Relaxed structures: La2CoGa8

A uniaxial stress strained La2CoGa8 along [100]. Positive strain is tensile. Indices refer to the conventional cell of the ordered crystal (P4/mmm). The atoms and the rest of the lattice relaxed, so that the only stress is the imposed one.

La2CoGa8 (P4/mmm), -2% uniaxial strain along [100], relaxed in r2SCAN (VASP):
{"group": "Pmmm", "cell": {"a": 4.254, "b": 4.358, "c": 11.538}, "sites": [["Co", "1a", 0, 0, 0], ["Ga", "1d", 0.5, 0, 0.5], ["Ga", "1g", 0, 0.5, 0.5], ["Ga", "2r", 0, 0.5, 0.1095], ["Ga", "2s", 0.5, 0, 0.1092], ["Ga", "2t", 0.5, 0.5, 0.296], ["La", "2q", 0, 0, 0.3015]]}

La2CoGa8 (P4/mmm), -2% uniaxial strain along [100], relaxed in PBEsol (GPAW):
{"group": "Pmmm", "cell": {"a": 4.221, "b": 4.325, "c": 11.442}, "sites": [["Co", "1a", 0, 0, 0], ["Ga", "1d", 0.5, 0, 0.5], ["Ga", "1g", 0, 0.5, 0.5], ["Ga", "2r", 0, 0.5, 0.1115], ["Ga", "2s", 0.5, 0, 0.1114], ["Ga", "2t", 0.5, 0.5, 0.301], ["La", "2q", 0, 0, 0.3025]]}

La2CoGa8 (P4/mmm), -1% uniaxial strain along [100], relaxed in r2SCAN (VASP):
{"group": "Pmmm", "cell": {"a": 4.298, "b": 4.349, "c": 11.512}, "sites": [["Co", "1a", 0, 0, 0], ["Ga", "1d", 0.5, 0, 0.5], ["Ga", "1g", 0, 0.5, 0.5], ["Ga", "2r", 0, 0.5, 0.1095], ["Ga", "2s", 0.5, 0, 0.1093], ["Ga", "2t", 0.5, 0.5, 0.2962], ["La", "2q", 0, 0, 0.3015]]}

La2CoGa8 (P4/mmm), -1% uniaxial strain along [100], relaxed in PBEsol (GPAW):
{"group": "Pmmm", "cell": {"a": 4.264, "b": 4.316, "c": 11.416}, "sites": [["Co", "1a", 0, 0, 0], ["Ga", "1d", 0.5, 0, 0.5], ["Ga", "1g", 0, 0.5, 0.5], ["Ga", "2r", 0, 0.5, 0.1115], ["Ga", "2s", 0.5, 0, 0.1115], ["Ga", "2t", 0.5, 0.5, 0.301], ["La", "2q", 0, 0, 0.3024]]}

La2CoGa8 (P4/mmm), +1% uniaxial strain along [100], relaxed in r2SCAN (VASP):
{"group": "Pmmm", "cell": {"a": 4.334, "b": 4.385, "c": 11.463}, "sites": [["Co", "1a", 0, 0, 0], ["Ga", "1d", 0.5, 0, 0.5], ["Ga", "1g", 0, 0.5, 0.5], ["Ga", "2r", 0, 0.5, 0.1097], ["Ga", "2s", 0.5, 0, 0.1095], ["Ga", "2t", 0.5, 0.5, 0.2962], ["La", "2q", 0, 0, 0.3014]]}

La2CoGa8 (P4/mmm), +1% uniaxial strain along [100], relaxed in PBEsol (GPAW):
{"group": "Pmmm", "cell": {"a": 4.299, "b": 4.35, "c": 11.366}, "sites": [["Co", "1a", 0, 0, 0], ["Ga", "1d", 0.5, 0, 0.5], ["Ga", "1g", 0, 0.5, 0.5], ["Ga", "2r", 0, 0.5, 0.1117], ["Ga", "2s", 0.5, 0, 0.1116], ["Ga", "2t", 0.5, 0.5, 0.301], ["La", "2q", 0, 0, 0.3024]]}

La2CoGa8 (P4/mmm), +2% uniaxial strain along [100], relaxed in r2SCAN (VASP):
{"group": "Pmmm", "cell": {"a": 4.327, "b": 4.428, "c": 11.439}, "sites": [["Co", "1a", 0, 0, 0], ["Ga", "1d", 0.5, 0, 0.5], ["Ga", "1g", 0, 0.5, 0.5], ["Ga", "2r", 0, 0.5, 0.1099], ["Ga", "2s", 0.5, 0, 0.1095], ["Ga", "2t", 0.5, 0.5, 0.2961], ["La", "2q", 0, 0, 0.3014]]}

La2CoGa8 (P4/mmm), +2% uniaxial strain along [100], relaxed in PBEsol (GPAW):
{"group": "Pmmm", "cell": {"a": 4.291, "b": 4.393, "c": 11.341}, "sites": [["Co", "1a", 0, 0, 0], ["Ga", "1d", 0.5, 0, 0.5], ["Ga", "1g", 0, 0.5, 0.5], ["Ga", "2r", 0, 0.5, 0.1119], ["Ga", "2s", 0.5, 0, 0.1117], ["Ga", "2t", 0.5, 0.5, 0.301], ["La", "2q", 0, 0, 0.3023]]}

La2CoGa8 (P4/mmm), +2% uniaxial strain along [100], other dimensions held, relaxed in r2SCAN (VASP):
{"group": "Pmmm", "cell": {"a": 4.341, "b": 4.428, "c": 11.486}, "sites": [["Co", "1a", 0, 0, 0], ["Ga", "1d", 0.5, 0, 0.5], ["Ga", "1g", 0, 0.5, 0.5], ["Ga", "2r", 0, 0.5, 0.1096], ["Ga", "2s", 0.5, 0, 0.1093], ["Ga", "2t", 0.5, 0.5, 0.2962], ["La", "2q", 0, 0, 0.3011]]}

La2CoGa8 (P4/mmm), +2% uniaxial strain along [100], other dimensions held, relaxed in PBEsol (GPAW):
{"group": "Pmmm", "cell": {"a": 4.307, "b": 4.393, "c": 11.39}, "sites": [["Co", "1a", 0, 0, 0], ["Ga", "1d", 0.5, 0, 0.5], ["Ga", "1g", 0, 0.5, 0.5], ["Ga", "2r", 0, 0.5, 0.1117], ["Ga", "2s", 0.5, 0, 0.1114], ["Ga", "2t", 0.5, 0.5, 0.3008], ["La", "2q", 0, 0, 0.3021]]}
